Relaxed structures: ZrNb2

In ZrNb2, every Nb atom was replaced by Ti or Ta. Each began in the structure of ZrNb2, and the atoms and the lattice relaxed within its symmetry.

ZrTi2 (I4/mmm), relaxed in PBE:
{"group": "I4/mmm", "cell": {"a": 2.996, "c": 12.921}, "sites": [["Ti", "4e", 0, 0, 0.1761], ["Zr", "2b", 0, 0, 0.5]]}
